Relaxed structures: VWN2

The amount of O in VWN2 was varied, by putting it in place of one N atom in cells of 36, 16 and 8 atoms. In each cell the atoms and the lattice relaxed.

O substituting for N in VWN2 (P-6m2), 5.56% O, relaxed in PBE (VASP):
{"group": "R3m", "cell": {"a": 8.494, "c": 16.59}, "sites": [["N", "3a", 0, 0, 0.0261], ["N", "3a", 0, 0, 0.196], ["N", "3a", 0, 0, 0.5295], ["N", "3a", 0, 0, 0.693], ["N", "3a", 0, 0, 0.8624], ["N", "18c", 0.0001, 0.3336, 0.5301], ["N", "18c", 0.0013, 0.3344, 0.0264], ["O", "3a", 0, 0, 0.3529], ["V", "9b", 0.2205, 0.441, 0.9428], ["V", "9b", 0.2219, 0.111, 0.6116], ["V", "9b", 0.2221, 0.4443, 0.6113], ["W", "9b", 0.2211, 0.4422, 0.1126], ["W", "9b", 0.2218, 0.4436, 0.4446], ["W", "9b", 0.2222, 0.1111, 0.1109]]}

O substituting for N in VWN2 (P-6m2), 12.5% O, relaxed in PBE (VASP):
{"group": "P3m1", "cell": {"a": 5.664, "c": 5.555}, "sites": [["N", "1c", "2/3", "1/3", 0.747], ["N", "3d", 0.1657, 0.3314, 0.7423], ["N", "3d", 0.1666, 0.3333, 0.2548], ["O", "1c", "2/3", "1/3", 0.263], ["V", "1b", "1/3", "2/3", 0.5003], ["V", "3d", 0.3224, 0.1612, 0.5025], ["W", "1b", "1/3", "2/3", 0.0006], ["W", "3d", 0.3267, 0.1633, 0.9968]]}

O substituting for N in VWN2 (P-6m2), 25% O, relaxed in PBE (VASP):
8
Lattice="2.806 0 0 -1.403 2.43 0 0 0 12.2804" pbc="T T T"
N 1.403 0.81 1.338
V 0 0 2.72
O 1.403 0.81 3.848
W 0 0 6.727
N 1.403 0.81 8.134
V 0 0 9.456
N 1.403 0.81 10.814
W 0 0 12.225
